Relaxed structures: ZrNb3

Films of ZrNb3 were cut with (010) or (100) faces. Each has the bulk's composition, and bare surfaces. Indices refer to the conventional cell of the ordered crystal (Cmmm). On the cubic axes of the simpler crystal in which Zr and Nb aren't told apart, (010) is of the type {110} and (100) is of the type {100}. The in-plane lattice was held at the bulk's, and all atoms relaxed.

The (010) surface of ZrNb3 (Cmmm), 12.0 Å film, relaxed in PBEsol (Quantum ESPRESSO):
20
Lattice="9.3713 0 0 0 3.2988 0 0 0 22.5658" pbc="T T F"
Zr 0 1.649 6.299
Nb 2.49 0 6.738
Nb 6.882 0 6.738
Nb 4.686 1.649 6.653
Zr 0 0 8.753
Nb 4.686 0 8.944
Nb 2.43 1.649 8.942
Nb 6.942 1.649 8.942
Nb 2.416 0 11.283
Nb 6.956 0 11.283
Zr 0 1.649 11.283
Nb 4.686 1.649 11.283
Nb 4.686 0 13.622
Nb 2.43 1.649 13.624
Nb 6.942 1.649 13.624
Zr 0 0 13.812
Nb 2.49 0 15.828
Nb 6.882 0 15.828
Nb 4.686 1.649 15.913
Zr 0 1.649 16.267

The (100) surface of ZrNb3 (Cmmm), 11.5 Å film, relaxed in PBEsol (Quantum ESPRESSO):
28
Lattice="9.3713 0 0 0 4.7828 0 0 0 22.8961" pbc="T T F"
Zr 0 2.391 6.394
Nb 2.493 0 6.737
Nb 6.878 0 6.737
Nb 4.686 2.391 6.758
Zr 0 0 8.033
Nb 2.409 2.391 8.121
Nb 6.962 2.391 8.121
Nb 4.686 0 8.209
Zr 0 2.391 9.695
Nb 2.429 0 9.79
Nb 6.942 0 9.79
Nb 4.686 2.391 9.83
Zr 0 0 11.448
Nb 4.686 0 11.448
Nb 2.407 2.391 11.448
Nb 6.964 2.391 11.448
Nb 2.429 0 13.106
Nb 6.942 0 13.106
Nb 4.686 2.391 13.066
Zr 0 2.391 13.201
Nb 4.686 0 14.687
Nb 2.409 2.391 14.775
Nb 6.962 2.391 14.775
Zr 0 0 14.864
Nb 4.686 2.391 16.138
Nb 2.493 0 16.159
Nb 6.878 0 16.159
Zr 0 2.391 16.502
